Sc4CuAgAl2 (P4/mmm)

Sc4CuAgAl2 was built from Sc2CuAl (Fm-3m) by replacing 50% of the Cu by Ag in an ordered pattern.

Method
Structure relaxed by LDA in the program VASP. Relaxed separately: the machine-learned potential MACE-MPA-0.

Computing times, on virtual CPUs of a shared server
Method | k-points | One run
LDA (VASP) | 9×9×6 | 4 min on 2 CPUs
MACE-MPA-0 | n/a | under 1 s on 1 CPU
One run is the wall time to compute the 8-atom cell from scratch, at fixed geometry with those k-points, plus any analysis of its bands, orbitals and charges, which differs between methods.

A machine-learned potential finds that this structure, once disturbed, distorts and gains at least 8 meV per atom. The density of states is a broadened average over interpolated bands, and can be 20% or more from the value at the Fermi level itself. The k-mesh alone can make changes of about 3% in the density of states, so its trend here is hardly resolved.

Structure
Tetragonal, P4/mmm (No. 123), with a = 4.664 Å, c = 6.663 Å
Al 1b (0, 0, 1/2), 1c (1/2, 1/2, 0)
Sc 4i (0, 1/2, 0.259)
Ag 1a (0, 0, 0)
Cu 1d (1/2, 1/2, 1/2)

Properties
Property | Method and value
Formation energy (eV/atom) | LDA gives −0.358, MACE-MPA-0 gives −0.350
Volume per atom (Å³) | LDA gives 18.12, MACE-MPA-0 gives 19.37
Bulk modulus (GPa) | MACE-MPA-0 gives 71
Density of states at E_F (states/eV per atom) | LDA gives 0.86

It has no band gap in LDA, and the states at the Fermi level are mainly Sc d.

Stability
At 0 K, MACE-MPA-0 finds a vibration that is very soft or unstable.